CaNi2P4 (I4/mmm)

The starting structure is a calculated one from the Alexandria database (agm002178098).

Our DFT code relaxed the cell in r2SCAN, with our DFT code's soft PAW datasets, plane waves to 500 eV, Gaussian smearing of 0.1 eV. A copy was also relaxed with the hybrid HSE06 (our DFT code) and PBEsol (our DFT code).

Computing times, on virtual CPUs of a shared AMD EPYC server
Method | k-points | One run
r2SCAN (our DFT code) | 9×9×9 | 41 s on 1 CPU
r2SCAN (VASP) | 9×9×9 | not given
PBEsol (our DFT code) | 9×9×9 | 34 s on 1 CPU
r2SCAN (our DFT code, second run) | 9×9×9 | 31 s on 1 CPU
HSE06 (our DFT code) | 9×9×9 | 44 s on 8 CPUs
One run is the wall time to compute the 7-atom cell from scratch, at fixed geometry with those k-points, plus any analysis of its bands, orbitals and charges, which differs between methods.

The properties listed below are for a state with no moment on Ni. The formation energy's elemental references include orthorhombic P. The resistivity is only the part that phonons cause in a perfect, ordered crystal, by the Boltzmann equation with harmonic phonons and no thermal expansion. In tests, half of 74 compounds measured 1.1 to 2 times r2SCAN's value, or 1.2 to 2.1 times PBEsol's, in part from their defects. A quarter measured more, carbides often several times as much, and a few about a third less than was computed. The mean over directions is the inverse of the mean conductivity, and is near a polycrystal's value. HSE06 tends to make a metal's bands too wide and its moments too large, so a GGA is often nearer to measurement.

{"space_group": "I4/mmm (No. 139)", "abc_angstrom": [6.63, 6.63, 5.203], "angles": [90, 90, 90], "sites": [["P", "8j", 0, 0.2344, 0.5], ["Ca", "2a", 0, 0, 0], ["Ni", "4d", 0, 0.5, 0.25]]}

Property | r2SCAN | HSE06 | PBEsol
Formation energy (eV/atom) | −0.687 | −0.656 | −0.676
Volume per atom (Å³) | 16.34 | 16.26 | 16.12
Resistivity from phonons at 300 K (mean over directions), in μΩ cm | n/a | n/a | 50.4
Bulk modulus (GPa) | n/a | n/a | 118

It has no band gap in r2SCAN, and the states at the Fermi level are mainly Ni d and P p. It has none in HSE06 either.

At 0 K, PBEsol finds no imaginary vibration in a supercell of 56 atoms, though the machine-learned potential SevenNet-0 finds a vibration that is very soft or unstable.